Relaxed structures: Fe7NiB4

One point defect at a time was put into Fe7NiB4: B vacancy; Fe vacancy (site 1 of 5); Fe vacancy (site 2 of 5). The perfect cell has 36 atoms. Its lattice was held, and the atoms relaxed.

Fe7NiB4 (Amm2), spin-polarized, relaxed in r2SCAN:
{"group": "Amm2", "cell": {"a": 7.174, "b": 4.226, "c": 7.193}, "sites": [["B", "8f", 0.2491, 0.2465, 0.5002], ["Fe", "2a", 0, 0, 0.9138], ["Fe", "2b", 0.5, 0, 0.0842], ["Fe", "2b", 0.5, 0, 0.4177], ["Fe", "4c", 0.1653, 0, 0.249], ["Fe", "4c", 0.3349, 0, 0.7523], ["Ni", "2a", 0, 0, 0.5807]]}

Fe7NiB4 (Amm2), spin-polarized, relaxed in PBEsol:
{"group": "Amm2", "cell": {"a": 7.033, "b": 4.153, "c": 7.059}, "sites": [["B", "8f", 0.2514, 0.2488, 0], ["Fe", "2a", 0, 0, 0.9164], ["Fe", "2b", 0.5, 0, 0.0838], ["Fe", "2b", 0.5, 0, 0.4148], ["Fe", "4c", 0.1645, 0, 0.2496], ["Fe", "4c", 0.3353, 0, 0.7505], ["Ni", "2a", 0, 0, 0.5846]]}

A neutral B vacancy in Fe7NiB4 (Amm2), 36-atom cell, spin-polarized, relaxed in r2SCAN:
35
Lattice="7.1742 0 0 0 0 7.1925 0 -6.3393 -3.5963" pbc="T T T"
Fe 3.59 -6.33 -2.991
Fe 1.182 -6.335 -1.791
Fe 2.397 -4.238 -1.787
Fe 4.783 -4.222 -1.745
Fe 7.093 -4.253 -0.603
Fe 3.564 -2.096 -0.587
B 1.797 -5.276 0.004
B 1.782 -3.233 0.002
B 5.388 -3.07 0
B 5.381 -1.052 -0.003
B 1.775 -1.024 0.005
Fe 3.66 -4.236 0.587
Ni 0.03 -2.109 0.57
Fe 2.392 -6.335 1.813
Fe 4.779 -6.331 1.76
Fe 1.184 -4.239 1.802
Fe 5.979 -4.207 1.765
Fe 2.396 -2.121 1.807
Fe 4.777 -2.11 1.819
Fe 5.981 -0.002 1.828
Fe 7.163 -6.335 2.951
Fe 3.585 -4.231 3.003
Fe 0.015 -2.114 2.975
Fe 3.614 -0.013 3.011
B 1.777 -5.277 3.602
B 5.387 -5.276 3.598
B 1.778 -3.218 3.596
B 5.385 -3.178 3.609
B 5.396 -1.092 3.603
B 1.799 -1.018 3.596
Ni 7.156 -4.233 4.179
Fe 3.578 -2.128 4.211
Ni 0.015 -0.013 4.167
Fe 1.201 -2.127 5.385
Fe 6.006 -2.097 5.393

A neutral B vacancy in Fe7NiB4 (Amm2), 36-atom cell, spin-polarized, relaxed in PBEsol:
35
Lattice="7.0326 0 0 0 0 7.059 0 -6.2301 -3.5295" pbc="T T T"
Fe 3.523 -6.225 -2.922
Fe 1.145 -6.227 -1.756
Fe 2.369 -4.164 -1.753
Fe 5.855 -6.22 -1.74
Fe 4.692 -4.159 -1.746
Fe 3.535 -6.222 -0.582
Fe 6.992 -4.165 -0.572
Fe 3.507 -2.07 -0.601
B 1.763 -5.185 -0.001
B 1.767 -3.15 0.002
B 5.261 -3.082 -0.002
B 1.768 -1.01 0
B 5.263 -1.022 -0.003
Fe 3.543 -4.164 0.573
Ni 0.012 -2.072 0.593
Fe 4.694 -6.217 1.738
Fe 5.863 -4.151 1.748
Fe 2.366 -6.223 1.763
Fe 1.145 -4.164 1.759
Fe 2.35 -2.079 1.767
Fe 4.668 -2.075 1.766
Fe 7.025 -6.223 2.921
Fe 3.526 -4.159 2.917
Fe 0.011 -2.08 2.939
B 1.77 -5.196 3.532
B 5.262 -5.202 3.529
B 1.771 -3.136 3.53
B 5.264 -3.107 3.531
B 5.266 -1.065 3.528
B 1.774 -1.032 3.528
Ni 7.023 -4.16 4.136
Fe 3.51 -2.081 4.122
Ni 7.027 -0.006 4.112
Fe 1.165 -2.083 5.292
Fe 5.883 -2.071 5.294

A neutral Fe vacancy (site 1 of 5) in Fe7NiB4 (Amm2), 36-atom cell, spin-polarized, relaxed in r2SCAN:
35
Lattice="7.1742 0 0 0 0 7.1925 0 -6.3393 -3.5963" pbc="T T T"
Fe 4.758 -4.217 -1.809
Fe 2.366 -4.199 -1.748
Fe 0.036 -4.225 -0.604
Fe 3.605 -2.096 -0.592
B 1.811 -5.393 0.009
B 5.373 -5.255 -0.005
B 5.394 -3.207 0.002
B 1.781 -3.074 0.003
B 1.791 -1.109 0.014
B 5.389 -1.015 -0.004
Fe 3.556 -4.235 0.603
Ni 7.156 -2.109 0.594
Fe 3.573 0 0.611
Fe 1.243 -4.336 1.761
Fe 5.998 -4.245 1.808
Fe 2.366 -2.141 1.848
Fe 4.758 -2.123 1.787
Fe 1.194 0 1.763
Fe 5.985 0 1.806
Fe 3.605 -4.243 3.005
Fe 0.036 -2.115 2.992
Fe 3.602 0 3
B 5.389 -5.325 3.593
B 1.791 -5.231 3.61
B 1.781 -3.266 3.6
B 5.394 -3.133 3.598
B 5.373 -1.084 3.592
B 1.811 -0.946 3.605
Ni 7.156 -4.231 4.19
Fe 3.556 -2.104 4.199
Ni 7.16 0 4.17
Fe 5.998 -2.094 5.404
Fe 1.243 -2.003 5.357
Fe 4.657 0 5.391
Fe 0.05 0 6.565

A neutral Fe vacancy (site 1 of 5) in Fe7NiB4 (Amm2), 36-atom cell, spin-polarized, relaxed in PBEsol:
35
Lattice="7.0326 0 0 0 0 7.059 0 -6.2301 -3.5295" pbc="T T T"
Fe 2.347 -4.147 -1.764
Fe 4.68 -4.147 -1.758
Fe 0.005 -4.162 -0.582
Fe 3.509 -2.081 -0.591
B 1.794 -5.225 0.008
B 5.25 -5.207 0.007
B 1.76 -3.126 0
B 5.272 -3.118 0.003
B 1.808 -0.969 -0.031
B 5.249 -1.013 -0.005
Fe 3.504 -4.157 0.594
Ni 0.007 -2.074 0.589
Fe 3.514 0 0.616
Fe 1.201 -4.227 1.767
Fe 5.881 -4.18 1.761
Fe 2.347 -2.084 1.765
Fe 4.68 -2.083 1.771
Fe 1.153 0 1.762
Fe 5.879 0 1.768
Fe 3.509 -4.149 2.938
Fe 0.005 -2.068 2.947
Fe 3.498 0 2.916
B 1.808 -5.261 3.499
B 5.249 -5.217 3.524
B 1.76 -3.104 3.53
B 5.272 -3.112 3.533
B 1.794 -1.005 3.538
B 5.25 -1.023 3.536
Ni 0.007 -4.156 4.118
Fe 3.504 -2.073 4.123
Ni 0.03 0 4.137
Fe 5.881 -2.05 5.29
Fe 1.201 -2.003 5.296
Fe 4.505 0 5.292
Fe 0.019 0 6.458

A neutral Fe vacancy (site 2 of 5) in Fe7NiB4 (Amm2), 36-atom cell, spin-polarized, relaxed in r2SCAN:
{"group": "Amm2", "cell": {"a": 7.174, "b": 12.679, "c": 7.193}, "sites": [["B", "8f", 0.2495, 0.0828, 0.4995], ["B", "8f", 0.2499, 0.2491, 0.9999], ["B", "8f", 0.252, 0.0805, 0.0031], ["Fe", "2a", 0, 0, 0.9136], ["Fe", "2b", 0.5, 0, 0.4028], ["Fe", "4c", 0.1655, 0, 0.2504], ["Fe", "4c", 0.3352, 0, 0.7526], ["Fe", "4d", 0, 0.1673, 0.4138], ["Fe", "4e", 0.5, 0.1609, 0.9239], ["Fe", "4e", 0.5, 0.167, 0.5841], ["Fe", "8f", 0.165, 0.1663, 0.7499], ["Fe", "8f", 0.3346, 0.1658, 0.2506], ["Ni", "2a", 0, 0, 0.5793], ["Ni", "4d", 0, 0.1662, 0.0795]]}

A neutral Fe vacancy (site 2 of 5) in Fe7NiB4 (Amm2), 36-atom cell, spin-polarized, relaxed in PBEsol:
{"group": "Amm2", "cell": {"a": 7.033, "b": 12.46, "c": 7.059}, "sites": [["B", "8f", 0.2526, 0.2485, 0.4994], ["B", "8f", 0.253, 0.0832, 0.4989], ["B", "8f", 0.2556, 0.0782, 0.0032], ["Fe", "2a", 0, 0, 0.9167], ["Fe", "2b", 0.5, 0, 0.3971], ["Fe", "4c", 0.1637, 0, 0.2499], ["Fe", "4c", 0.3384, 0, 0.7535], ["Fe", "4d", 0, 0.1674, 0.4169], ["Fe", "4e", 0.5, 0.1607, 0.9206], ["Fe", "4e", 0.5, 0.1658, 0.5839], ["Fe", "8f", 0.1655, 0.1658, 0.7509], ["Fe", "8f", 0.3346, 0.1666, 0.2477], ["Ni", "2a", 0, 0, 0.5845], ["Ni", "4d", 0, 0.1662, 0.0841]]}
